Relaxed structures: In2O3

In In2O3, one In atom in 16 (site 1 of 2) was replaced by Zn or Sn. All runs used one cell of 40 atoms, in which the atoms and the lattice relaxed.

Zn substituting for In (site 1 of 2) in In2O3 (Pbca), 1 in 16, spin-polarized, relaxed in PBE:
40
Lattice="5.5662 0.0081 -0.0002 0.0084 5.7533 -0.0006 -0.0007 -0.0017 16.101" pbc="T T T"
O 1.974 1.96 0.839
O 0.826 4.835 0.836
In 0.005 1.163 1.138
In 2.792 4.04 1.141
O 4.425 2.736 2.02
O 3.942 5.611 2.01
In 2.801 1.467 2.949
In 5.56 4.356 2.949
O 0.784 0.702 3.254
O 2.009 3.575 3.267
O 3.576 0.685 4.823
O 4.792 3.584 4.826
In 0.02 1.473 5.141
In 2.776 4.326 5.17
O 1.64 2.71 6.073
O 1.152 5.597 6.05
In 2.79 1.138 6.954
In 5.568 4.069 6.969
O 4.752 1.969 7.212
O 3.588 4.829 7.285
O 1.939 0.847 8.91
O 0.902 3.786 8.913
In 5.565 1.744 9.179
Zn 2.784 4.623 9.201
O 4.397 0.185 10.026
O 3.889 3.104 9.996
In 2.787 1.427 10.924
In 5.561 4.325 10.913
O 0.762 2.184 11.28
O 2.016 5.069 11.28
O 3.56 2.176 12.818
O 4.802 5.055 12.824
In 2.787 4.278 13.142
In 0.007 1.405 13.152
O 1.638 0.142 14.067
O 1.155 3.015 14.075
In 2.783 1.711 14.952
In 0.01 4.581 14.951
O 4.753 0.919 15.246
O 3.608 3.792 15.247

Sn substituting for In (site 1 of 2) in In2O3 (Pbca), 1 in 16, relaxed in PBE:
40
Lattice="5.5911 -0.0009 0.0023 -0.001 5.7894 0.0111 0.0066 0.0309 16.2059" pbc="T T T"
O 1.967 1.979 0.844
O 0.823 4.877 0.849
In 5.588 1.17 1.151
In 2.792 4.064 1.156
O 4.434 2.741 2.041
O 3.946 5.637 2.042
In 2.81 1.469 2.947
In 5.569 4.367 2.956
O 0.794 0.693 3.276
O 1.994 3.584 3.272
O 3.594 0.696 4.866
O 4.793 3.615 4.878
In 0.031 1.485 5.141
In 2.763 4.38 5.128
O 1.648 2.764 6.095
O 1.168 5.653 6.113
In 2.813 1.19 6.93
In 0.006 4.07 6.955
O 4.787 1.986 7.287
O 3.615 4.867 7.392
O 1.994 0.884 8.957
O 0.915 3.844 8.966
In 0.007 1.716 9.239
Sn 2.798 4.695 9.295
O 4.401 0.14 10.109
O 3.908 3.111 10.069
In 2.795 1.481 11.085
In 5.58 4.312 11.096
O 0.74 2.19 11.331
O 2.039 5.086 11.314
O 3.592 2.246 12.916
O 4.812 5.125 12.932
In 0.006 1.453 13.285
In 2.803 4.355 13.295
O 1.654 0.191 14.146
O 1.159 3.084 14.157
In 2.794 1.754 15.076
In 0.013 4.646 15.08
O 4.772 0.948 15.351
O 3.626 3.841 15.361
